Relaxed structures: BaPtWO6

In BaPtWO6, every Pt atom was replaced by Ti, Zr, Sn or Pb. Each began in the structure of BaPtWO6, and the atoms and the lattice relaxed within its symmetry.

BaPtWO6 (P312), relaxed in r2SCAN (our DFT code):
{"group": "P312", "cell": {"a": 5.293, "c": 5.705}, "sites": [["Ba", "1a", 0, 0, 0], ["O", "6l", 0.388, 0.0126, 0.311], ["Pt", "1d", "1/3", "2/3", 0.5], ["W", "1f", "2/3", "1/3", 0.5]]}

BaPtWO6 (P312), relaxed in r2SCAN+rVV10 (our DFT code):
{"group": "P312", "cell": {"a": 5.28, "c": 5.655}, "sites": [["Ba", "1a", 0, 0, 0], ["O", "6l", 0.3879, 0.0124, 0.3092], ["Pt", "1d", "1/3", "2/3", 0.5], ["W", "1f", "2/3", "1/3", 0.5]]}

BaPtWO6 (P312), relaxed in MS1 (VASP):
{"group": "P312", "cell": {"a": 5.312, "c": 5.729}, "sites": [["Ba", "1a", 0, 0, 0], ["O", "6l", 0.3872, 0.012, 0.3109], ["Pt", "1d", "1/3", "2/3", 0.5], ["W", "1f", "2/3", "1/3", 0.5]]}

BaPtWO6 (P312), relaxed in LDA+U (SIESTA):
{"group": "P312", "cell": {"a": 5.263, "c": 5.536}, "sites": [["Ba", "1a", 0, 0, 0], ["O", "6l", 0.388, 0.0104, 0.3062], ["Pt", "1d", "1/3", "2/3", 0.5], ["W", "1f", "2/3", "1/3", 0.5]]}

BaTiWO6 (P312), relaxed in PBEsol (our DFT code):
{"group": "P312", "cell": {"a": 5.188, "c": 5.637}, "sites": [["Ba", "1a", 0, 0, 0], ["O", "6l", 0.399, 0.0049, 0.3043], ["Ti", "1d", "1/3", "2/3", 0.5], ["W", "1f", "2/3", "1/3", 0.5]]}

BaTiWO6 (P312), relaxed in r2SCAN+rVV10 (our DFT code):
{"group": "P312", "cell": {"a": 5.197, "c": 5.627}, "sites": [["Ba", "1a", 0, 0, 0], ["O", "6l", 0.4028, 0.0053, 0.3035], ["Ti", "1d", "1/3", "2/3", 0.5], ["W", "1f", "2/3", "1/3", 0.5]]}

BaTiWO6 (P312), relaxed in MS1 (VASP):
{"group": "P312", "cell": {"a": 5.234, "c": 5.727}, "sites": [["Ba", "1a", 0, 0, 0], ["O", "6l", 0.3989, 0.0056, 0.307], ["Ti", "1d", "1/3", "2/3", 0.5], ["W", "1f", "2/3", "1/3", 0.5]]}

BaTiWO6 (P312), relaxed in HSE06 (our DFT code):
{"group": "P312", "cell": {"a": 5.193, "c": 5.703}, "sites": [["Ba", "1a", 0, 0, 0], ["O", "6l", 0.4011, 0.0057, 0.3081], ["Ti", "1d", "1/3", "2/3", 0.5], ["W", "1f", "2/3", "1/3", 0.5]]}

BaTiWO6 (P312), relaxed in LDA+U (SIESTA):
{"group": "P312", "cell": {"a": 5.177, "c": 5.549}, "sites": [["Ba", "1a", 0, 0, 0], ["O", "6l", 0.4, 0.0055, 0.3011], ["Ti", "1d", "1/3", "2/3", 0.5], ["W", "1f", "2/3", "1/3", 0.5]]}

BaZrWO6 (P312), relaxed in PBEsol (our DFT code):
{"group": "P312", "cell": {"a": 5.391, "c": 5.591}, "sites": [["Ba", "1a", 0, 0, 0], ["O", "6l", 0.3987, 0.0216, 0.302], ["W", "1f", "2/3", "1/3", 0.5], ["Zr", "1d", "1/3", "2/3", 0.5]]}

BaZrWO6 (P312), relaxed in r2SCAN+rVV10 (our DFT code):
{"group": "P312", "cell": {"a": 5.406, "c": 5.575}, "sites": [["Ba", "1a", 0, 0, 0], ["O", "6l", 0.402, 0.0223, 0.301], ["W", "1f", "2/3", "1/3", 0.5], ["Zr", "1d", "1/3", "2/3", 0.5]]}

BaZrWO6 (P312), relaxed in MS1 (VASP):
{"group": "P312", "cell": {"a": 5.433, "c": 5.677}, "sites": [["Ba", "1a", 0, 0, 0], ["O", "6l", 0.4008, 0.0216, 0.3039], ["W", "1f", "2/3", "1/3", 0.5], ["Zr", "1d", "1/3", "2/3", 0.5]]}

BaZrWO6 (P312), relaxed in HSE06 (our DFT code):
{"group": "P312", "cell": {"a": 5.401, "c": 5.657}, "sites": [["Ba", "1a", 0, 0, 0], ["O", "6l", 0.4015, 0.0227, 0.3055], ["W", "1f", "2/3", "1/3", 0.5], ["Zr", "1d", "1/3", "2/3", 0.5]]}

BaZrWO6 (P312), relaxed in LDA+U (SIESTA):
{"group": "P312", "cell": {"a": 5.368, "c": 5.488}, "sites": [["Ba", "1a", 0, 0, 0], ["O", "6l", 0.4009, 0.0211, 0.298], ["W", "1f", "2/3", "1/3", 0.5], ["Zr", "1d", "1/3", "2/3", 0.5]]}

BaSnWO6 (P312), relaxed in PBEsol (our DFT code):
{"group": "P312", "cell": {"a": 5.38, "c": 5.597}, "sites": [["Ba", "1a", 0, 0, 0], ["O", "6l", 0.4015, 0.0192, 0.3009], ["Sn", "1d", "1/3", "2/3", 0.5], ["W", "1f", "2/3", "1/3", 0.5]]}

BaSnWO6 (P312), relaxed in r2SCAN+rVV10 (our DFT code):
{"group": "P312", "cell": {"a": 5.372, "c": 5.59}, "sites": [["Ba", "1a", 0, 0, 0], ["O", "6l", 0.4034, 0.0181, 0.301], ["Sn", "1d", "1/3", "2/3", 0.5], ["W", "1f", "2/3", "1/3", 0.5]]}

BaSnWO6 (P312), relaxed in MS1 (VASP):
{"group": "P312", "cell": {"a": 5.405, "c": 5.693}, "sites": [["Ba", "1a", 0, 0, 0], ["O", "6l", 0.4019, 0.0182, 0.3037], ["Sn", "1d", "1/3", "2/3", 0.5], ["W", "1f", "2/3", "1/3", 0.5]]}

BaSnWO6 (P312), relaxed in HSE06 (our DFT code):
{"group": "P312", "cell": {"a": 5.371, "c": 5.669}, "sites": [["Ba", "1a", 0, 0, 0], ["O", "6l", 0.403, 0.0187, 0.3054], ["Sn", "1d", "1/3", "2/3", 0.5], ["W", "1f", "2/3", "1/3", 0.5]]}

BaSnWO6 (P312), relaxed in LDA+U (SIESTA):
{"group": "P312", "cell": {"a": 5.38, "c": 5.48}, "sites": [["Ba", "1a", 0, 0, 0], ["O", "6l", 0.4045, 0.0208, 0.2956], ["Sn", "1d", "1/3", "2/3", 0.5], ["W", "1f", "2/3", "1/3", 0.5]]}

BaPbWO6 (P312), relaxed in MS1 (VASP):
{"group": "P312", "cell": {"a": 5.571, "c": 5.63}, "sites": [["Ba", "1a", 0, 0, 0], ["O", "6l", 0.4059, 0.0328, 0.2986], ["Pb", "1d", "1/3", "2/3", 0.5], ["W", "1f", "2/3", "1/3", 0.5]]}

BaPbWO6 (P312), relaxed in HSE06 (our DFT code):
{"group": "P312", "cell": {"a": 5.514, "c": 5.615}, "sites": [["Ba", "1a", 0, 0, 0], ["O", "6l", 0.4066, 0.0308, 0.3014], ["Pb", "1d", "1/3", "2/3", 0.5], ["W", "1f", "2/3", "1/3", 0.5]]}

BaPbWO6 (P312), relaxed in LDA+U (SIESTA):
{"group": "P312", "cell": {"a": 5.547, "c": 5.388}, "sites": [["Ba", "1a", 0, 0, 0], ["O", "6l", 0.4084, 0.035, 0.2896], ["Pb", "1d", "1/3", "2/3", 0.5], ["W", "1f", "2/3", "1/3", 0.5]]}

BaSnWO6 (P312), held on the lattice of BaPtWO6, relaxed in r2SCAN (our DFT code):
{"group": "P312", "cell": {"a": 5.293, "c": 5.704}, "sites": [["Ba", "1a", 0, 0, 0], ["O", "6l", 0.3992, 0.0175, 0.3036], ["Sn", "1d", "1/3", "2/3", 0.5], ["W", "1f", "2/3", "1/3", 0.5]]}

BaSnWO6 (P312), held on the lattice of BaPtWO6, relaxed in PBEsol (our DFT code):
{"group": "P312", "cell": {"a": 5.284, "c": 5.638}, "sites": [["Ba", "1a", 0, 0, 0], ["O", "6l", 0.3977, 0.0182, 0.3005], ["Sn", "1d", "1/3", "2/3", 0.5], ["W", "1f", "2/3", "1/3", 0.5]]}

BaSnWO6 (P312), held on the lattice of BaPtWO6, relaxed in r2SCAN+rVV10 (our DFT code):
{"group": "P312", "cell": {"a": 5.28, "c": 5.655}, "sites": [["Ba", "1a", 0, 0, 0], ["O", "6l", 0.3994, 0.0173, 0.3016], ["Sn", "1d", "1/3", "2/3", 0.5], ["W", "1f", "2/3", "1/3", 0.5]]}

BaSnWO6 (P312), held on the lattice of BaPtWO6, relaxed in MS1 (VASP):
{"group": "P312", "cell": {"a": 5.312, "c": 5.728}, "sites": [["Ba", "1a", 0, 0, 0], ["O", "6l", 0.398, 0.0174, 0.3032], ["Sn", "1d", "1/3", "2/3", 0.5], ["W", "1f", "2/3", "1/3", 0.5]]}

BaSnWO6 (P312), held on the lattice of BaPtWO6, relaxed in HSE06 (our DFT code):
{"group": "P312", "cell": {"a": 5.269, "c": 5.716}, "sites": [["Ba", "1a", 0, 0, 0], ["O", "6l", 0.3985, 0.0179, 0.3051], ["Sn", "1d", "1/3", "2/3", 0.5], ["W", "1f", "2/3", "1/3", 0.5]]}

BaSnWO6 (P312), held on the lattice of BaPtWO6, relaxed in LDA+U (SIESTA):
{"group": "P312", "cell": {"a": 5.263, "c": 5.538}, "sites": [["Ba", "1a", 0, 0, 0], ["O", "6l", 0.4004, 0.0195, 0.2952], ["Sn", "1d", "1/3", "2/3", 0.5], ["W", "1f", "2/3", "1/3", 0.5]]}
